Computed properties of MgZnHfO4 (Imma)

This crystal was derived from MgZnSnO4 (Imma) by replacing Sn by Hf.

Method
Structure relaxed by r2SCAN in our DFT code. Also run on that structure: the hybrid HSE06 (our DFT code).

Computing times, on virtual CPUs of a shared AMD EPYC server
Method | k-points | One run
r2SCAN (our DFT code) | 6×6×6 | 64 s on 1 CPU
r2SCAN+rVV10 (our DFT code) | 6×6×6 | 45 s on 1 CPU
HSE06 (our DFT code) | 4×4×4 | 46 s on 2 CPUs
DD-r2SCANH+SOC (our DFT code) | 4×4×4 | 4.3 min on 8 CPUs
HSE06+BSE (VASP) | 5×5×5 | not given
One run is the wall time to compute the 14-atom cell from scratch, at fixed geometry with those k-points, plus any analysis of its bands, orbitals and charges, which differs between methods. One run of DD-r2SCANH+SOC (our DFT code) leaves out the run for its permittivity. The time of a method with +BSE in its name includes its semilocal bands and screening, but not the run whose gap it borrows.

For the thermal conductivity, force constants were fitted to randomly displaced supercells, with k-meshes of their own, for the phonons' Boltzmann equation with three-phonon, four-phonon and isotope scattering. The crystal is perfect, ordered and at its 0 K volume, and conduction and scattering by electrons are left out. With r2SCAN or PBEsol, half of about 90 measured crystals came within a fifth and nine in ten within a factor of 2, not counting the softest and most anharmonic, for which no value is given. A random alloy can conduct several times less than an ordered one, and tens of times less if its masses differ widely. A learned potential lacks long-range dipole forces, and is typically 10 to 25% from DFT.

Properties
Property | r2SCAN | HSE06
Band gap (eV) | 3.91 | 5.07
Formation energy (eV/atom) | −2.886 | n/a
Volume per atom (Å³) | 11.62 | n/a
Mean lattice thermal conductivity at 300 K (W/(m K)) | 12.1 | n/a

In r2SCAN the gap is direct; the valence edge is mainly O p; the conduction edge is mainly Zn s, O s and Hf d. In VASP, PBEsol gives a mean lattice thermal conductivity at 300 K of 11.7 W/(m K) (while in our DFT code it gives 10.8 W/(m K)). The hybrid DD-r2SCANH+SOC in our DFT code disagrees on the band gap, giving 6.38 eV. Excitons were added by the Bethe-Salpeter equation (HSE06+BSE, in VASP), on r2SCAN bands moved rigidly to the gap of HSE06. The equation's k-mesh and limited bands can put its refractive index 5% off, or 10% near the absorption edge. HSE06's gap is often 1 to 3 eV too narrow in a wide-gap crystal, and about 1 eV in a thin film, which puts the excitons too low by as much, and an index up to 15% too high. In HSE06+BSE, the mean refractive index at 589 nm is 1.97.

Stability
At 0 K, r2SCAN finds no imaginary vibration at the zone centre.

Structure
The crystal is orthorhombic (Imma). Its primitive cell in POSCAR format:
MgZnHfO4
1.0
-3.0023 3.1324 4.3246
3.0023 -3.1324 4.3246
3.0023 3.1324 -4.3246
O Mg Zn Hf
8 2 2 2
Direct
0.7559 0.2378 0.5181
0.2441 0.7622 0.4819
0.2197 0.2378 0.9819
0.7803 0.7622 0.0181
0.7543 0.236 0.9817
0.2457 0.764 0.0183
0.7543 0.7726 0.5183
0.2457 0.2274 0.4817
0 0.5 0
0 0 0.5
0.3885 0.6385 0.75
0.6115 0.3615 0.25
0.5 0 0.5
0 0 0